Relaxed structures: Ba2V3O9

In Ba2V3O9, one V atom in 6 (site 3 of 3) was replaced by Cr, Hf or Bi. All runs used one cell of 28 atoms, in which the atoms and the lattice relaxed.

Cr substituting for V (site 3 of 3) in Ba2V3O9 (P21), 1 in 6, spin-polarized, relaxed in r2SCAN:
28
Lattice="-0.0034 -5.8068 -0.004 -8.5006 -0.0052 0.0273 3.9739 -0.0034 -8.5043" pbc="T T T"
O -2.274 -0.097 -8.04
O 0.448 -5.725 -7.654
Ba -3.083 -2.905 -7.674
O -5.087 -4.515 -7
V -1.037 -0.038 -6.901
O -5.215 -1.394 -6.788
Ba 1.195 -3.069 -6.216
V -5.018 -5.79 -5.909
O -1.283 -4.414 -5.931
O -1.135 -1.471 -5.913
O -3.416 -5.81 -4.942
O 2.219 -5.562 -4.889
O -3.15 -2.998 -4.854
V -2.37 -4.463 -4.241
Cr -2.187 -1.476 -4.227
O -1.246 -5.658 -3.591
O -6.762 -2.665 -3.596
O -1.1 -2.959 -3.514
O -3.353 -4.379 -2.6
V 0.459 -2.899 -2.579
O -3.272 -1.467 -2.559
Ba -5.801 -0.203 -2.23
O 0.699 -4.284 -1.648
V -3.482 -2.904 -1.607
O 0.521 -1.611 -1.486
O -4.975 -2.808 -0.873
Ba -1.44 -5.792 -0.834
O -2.283 -2.952 -0.442

Cr substituting for V (site 3 of 3) in Ba2V3O9 (P21), 1 in 6, spin-polarized, relaxed in PBEsol:
28
Lattice="-0.0099 -5.7348 -0.0103 -8.4852 -0.0146 0.0165 3.9562 -0.0083 -8.4328" pbc="T T T"
O -2.25 -0.12 -8
O 0.467 -5.661 -7.584
Ba -3.078 -2.878 -7.617
O -5.078 -4.467 -6.991
O -5.232 -1.415 -6.753
V -1.023 -0.051 -6.848
Ba 1.198 -3.067 -6.175
V -5.016 -5.735 -5.889
O -1.284 -4.355 -5.895
O -1.124 -1.473 -5.843
O 2.212 -5.459 -4.853
O -3.407 -0.033 -4.929
O -3.133 -2.927 -4.815
V -2.366 -4.42 -4.217
Cr -2.193 -1.439 -4.193
O -6.782 -2.602 -3.588
O -1.235 -5.626 -3.547
O -1.134 -2.918 -3.469
O -3.387 -4.355 -2.588
V 0.435 -2.855 -2.55
O -3.276 -1.438 -2.561
Ba -5.811 -0.236 -2.229
O 0.697 -4.249 -1.639
V -3.499 -2.881 -1.609
O 0.512 -1.584 -1.437
O -4.999 -2.756 -0.888
Ba -1.458 -5.719 -0.838
O -2.307 -2.935 -0.432

Cr substituting for V (site 3 of 3) in Ba2V3O9 (P21), 1 in 6, spin-polarized, relaxed in HSE06:
28
Lattice="-0.007 -5.8172 0.0008 -8.5702 -0.0105 0.0027 3.9819 0.006 -8.4918" pbc="T T T"
O -2.219 -0.096 -8.055
Ba -3.1 -2.91 -7.679
O 0.467 -5.72 -7.582
O -5.113 -4.538 -7.03
V -1.025 -0.033 -6.886
O -5.251 -1.389 -6.762
Ba 1.205 -3.095 -6.192
V -5.043 -5.786 -5.924
O -1.292 -4.433 -5.922
O -1.14 -1.464 -5.912
O -3.436 -5.809 -4.961
O -6.272 -5.533 -4.866
O -3.154 -3.028 -4.878
V -2.429 -4.481 -4.236
Cr -2.204 -1.49 -4.235
O -1.308 -5.646 -3.595
O 1.664 -2.619 -3.612
O -1.135 -2.957 -3.485
O -3.396 -4.372 -2.633
V 0.413 -2.898 -2.564
O -3.321 -1.476 -2.574
Ba -5.915 -0.25 -2.255
O 0.674 -4.291 -1.671
V -3.551 -2.901 -1.635
O 0.473 -1.631 -1.457
O -5.053 -2.812 -0.959
Ba -1.482 -5.796 -0.835
O -2.403 -2.956 -0.44

Hf substituting for V (site 3 of 3) in Ba2V3O9 (P21), 1 in 6, spin-polarized, relaxed in r2SCAN:
28
Lattice="0.0285 -6.0441 0.009 -8.2727 0.0423 0.0079 3.85 -0.0058 -8.5395" pbc="T T T"
O -2.379 -0.071 -8.167
O 0.352 -5.855 -7.886
Ba -3.13 -2.971 -7.735
V -1.088 -6.024 -7.067
O -4.987 -4.697 -6.976
O -5.193 -1.352 -6.803
Ba 1.113 -3.248 -6.268
O -1.306 -4.623 -6.051
O -1.174 -1.458 -6.092
V -4.994 -5.984 -5.886
O 1.978 -5.782 -4.89
O -3.197 -3.161 -4.894
O -3.513 -0.012 -4.857
V -2.25 -4.546 -4.256
Hf -2.161 -1.518 -4.26
O -0.907 -3.073 -3.657
O -1.204 -5.859 -3.615
O -6.369 -2.731 -3.648
V 0.612 -3.008 -2.64
O -3.224 -4.471 -2.485
O -3.115 -1.577 -2.402
Ba -5.53 -0.096 -2.289
O -7.457 -4.346 -1.68
O 0.587 -1.688 -1.588
V -3.28 -3.06 -1.445
Ba -1.251 -5.978 -0.801
O -4.693 -2.992 -0.568
O -1.986 -3.137 -0.391

Hf substituting for V (site 3 of 3) in Ba2V3O9 (P21), 1 in 6, spin-polarized, relaxed in PBEsol:
28
Lattice="0.0343 -6.0135 0.0126 -8.2243 0.0502 -0.008 3.8112 -0.0044 -8.4548" pbc="T T T"
O -2.341 -0.106 -8.131
O 0.389 -5.78 -7.781
Ba -3.118 -2.922 -7.666
O -4.941 -4.659 -6.954
V -1.103 0.021 -7.013
O 3.022 -1.392 -6.758
Ba 1.096 -3.269 -6.233
O -1.326 -4.593 -5.991
O -1.149 -1.46 -6.032
V -4.973 -5.94 -5.854
O -3.203 -3.133 -4.858
O 1.955 -5.699 -4.844
O -3.509 -0.014 -4.821
V -2.267 -4.521 -4.217
Hf -2.151 -1.508 -4.216
O -1.204 -5.817 -3.566
O -0.927 -3.073 -3.605
O -6.352 -2.654 -3.65
V 0.599 -2.987 -2.61
O -3.251 -4.46 -2.471
O -3.113 -1.557 -2.366
Ba -5.519 -0.12 -2.31
O -7.377 -4.319 -1.676
O 0.571 -1.672 -1.547
V -3.262 -3.051 -1.424
Ba -1.24 -5.926 -0.805
O -4.644 -2.975 -0.501
O -1.946 -3.156 -0.398

Hf substituting for V (site 3 of 3) in Ba2V3O9 (P21), 1 in 6, spin-polarized, relaxed in HSE06:
28
Lattice="0.0322 -6.0191 0.0159 -8.4405 0.0464 -0.015 3.9046 0.0019 -8.5484" pbc="T T T"
O -2.261 -0.045 -8.185
Ba -3.141 -2.958 -7.751
O 0.441 -5.832 -7.749
O -5.04 -4.679 -7.056
V -1.033 -5.991 -7.023
O -5.249 -1.342 -6.816
Ba 1.207 -3.261 -6.25
O -1.166 -1.449 -6.075
O -1.264 -4.597 -6.017
V -5.017 -5.938 -5.945
O -3.52 0.004 -4.964
O 2.166 -5.714 -4.9
O -3.218 -3.161 -4.947
V -2.29 -4.523 -4.266
Hf -2.226 -1.509 -4.279
O -1.282 -5.832 -3.592
O -1.006 -3.048 -3.576
O -6.659 -2.683 -3.65
V 0.53 -2.979 -2.595
O -3.336 -4.455 -2.541
O -3.262 -1.568 -2.459
Ba -5.726 -0.094 -2.317
O 0.757 -4.365 -1.679
V -3.448 -3.048 -1.517
O 0.53 -1.679 -1.532
Ba -1.353 -5.942 -0.813
O -4.907 -3.004 -0.754
O -2.229 -3.115 -0.394

Bi substituting for V (site 3 of 3) in Ba2V3O9 (P21), 1 in 6, spin-polarized, relaxed in r2SCAN:
28
Lattice="0.104 -6.4415 0.0113 -7.932 0.1607 0.0733 3.7611 -0.0527 -8.5359" pbc="T T T"
O -2.469 -0.186 -8.152
O 0.299 -6.124 -8.13
Ba -3.051 -3.034 -7.701
V -1.123 0.001 -7.16
O -4.763 -4.99 -6.846
O 2.908 -1.434 -6.709
Ba 1.054 -3.554 -6.263
O -0.962 -1.53 -6.305
O -1.283 -5.119 -6.032
V -4.821 -6.271 -5.753
O -2.91 -3.389 -4.95
O 1.804 -6.191 -4.843
O -3.357 -6.206 -4.618
V -2.174 -4.892 -4.18
Bi -1.862 -1.69 -4.219
O -0.565 -3.426 -3.843
O -5.779 -2.838 -3.593
O -0.995 -5.879 -3.512
V 0.827 -3.243 -2.706
O -2.982 -4.53 -2.519
Ba -5.235 0.038 -2.165
O -2.939 -1.657 -2.075
O 0.587 -1.83 -1.79
O -6.932 -4.413 -1.582
V -3.029 -3.2 -1.288
Ba -0.988 -6.331 -0.755
O -1.679 -3.372 -0.319
O -4.359 -3.242 -0.294

Bi substituting for V (site 3 of 3) in Ba2V3O9 (P21), 1 in 6, spin-polarized, relaxed in PBEsol:
28
Lattice="0.11 -6.41 0.0167 -7.8627 0.1683 0.0612 3.7161 -0.0493 -8.4477" pbc="T T T"
O 0.303 -6.092 -8.074
O -2.465 -0.198 -8.087
Ba -3.041 -2.98 -7.631
V -1.116 -0.002 -7.099
O -4.714 -4.937 -6.795
O 2.842 -1.417 -6.667
Ba 1.044 -3.53 -6.207
O -0.945 -1.522 -6.248
O -1.266 -5.084 -5.959
V -4.779 -6.223 -5.705
O -2.918 -3.37 -4.906
O 1.785 -6.129 -4.773
O -3.316 -6.192 -4.583
V -2.119 -4.852 -4.166
Bi -1.878 -1.657 -4.149
O -0.58 -3.435 -3.808
O -5.739 -2.781 -3.596
O -0.976 -5.871 -3.444
V 0.815 -3.222 -2.68
O -2.973 -4.509 -2.491
Ba -5.191 0.047 -2.16
O -2.929 -1.642 -2.04
O 0.567 -1.809 -1.764
O -6.837 -4.377 -1.565
V -3.001 -3.201 -1.262
Ba -0.97 -6.281 -0.744
O -1.637 -3.376 -0.31
O -4.312 -3.247 -0.239
